Relaxed structures: InAlPAs

Biaxial strain was applied to InAlPAs in the (10-10) plane. Positive strain is tensile. Indices refer to the conventional cell of the ordered crystal (R3m). The atoms and the rest of the lattice relaxed, so that the only stress is the imposed one.

InAlPAs (R3m), -2% biaxial strain in the (10-10) plane, relaxed in PBEsol (VASP):
{"group": "Cm", "cell": {"a": 7.167, "b": 3.993, "c": 7.013, "beta": 110.6}, "sites": [["Al", "2a", 0.1285, 0, 0.3852], ["As", "2a", 0.0049, 0, 0.0172], ["In", "2a", 0.1246, 0.5, 0.8658], ["P", "2a", 0.492, 0, 0.4818]]}

InAlPAs (R3m), -1% biaxial strain in the (10-10) plane, relaxed in PBEsol (VASP):
{"group": "Cm", "cell": {"a": 7.111, "b": 4.034, "c": 7.056, "beta": 109.97}, "sites": [["Al", "2a", 0.3718, 0.5, 0.6159], ["As", "2a", 0.4946, 0.5, 0.9824], ["In", "2a", 0.377, 0, 0.1348], ["P", "2a", 0.0065, 0.5, 0.5169]]}

InAlPAs (R3m), +1% biaxial strain in the (10-10) plane, relaxed in PBEsol (VASP):
{"group": "Cm", "cell": {"a": 7.006, "b": 4.115, "c": 7.145, "beta": 108.74}, "sites": [["Al", "2a", 0.3727, 0.5, 0.6179], ["As", "2a", 0.4934, 0.5, 0.9816], ["In", "2a", 0.3798, 0, 0.1356], ["P", "2a", 0.0041, 0.5, 0.5149]]}

InAlPAs (R3m), +2% biaxial strain in the (10-10) plane, relaxed in PBEsol (VASP):
{"group": "Cm", "cell": {"a": 6.957, "b": 4.156, "c": 7.19, "beta": 108.15}, "sites": [["Al", "2a", 0.3732, 0.5, 0.6187], ["As", "2a", 0.4926, 0.5, 0.9814], ["In", "2a", 0.3809, 0, 0.136], ["P", "2a", 0.0032, 0.5, 0.514]]}

InAlPAs (R3m), +2% biaxial strain in the (10-10) plane, other dimensions held, relaxed in PBEsol (VASP):
{"group": "Cm", "cell": {"a": 7.058, "b": 4.156, "c": 7.226, "beta": 109.0}, "sites": [["Al", "2a", 0.3731, 0.5, 0.6185], ["As", "2a", 0.4931, 0.5, 0.9822], ["In", "2a", 0.38, 0, 0.1351], ["P", "2a", 0.0038, 0.5, 0.5143]]}
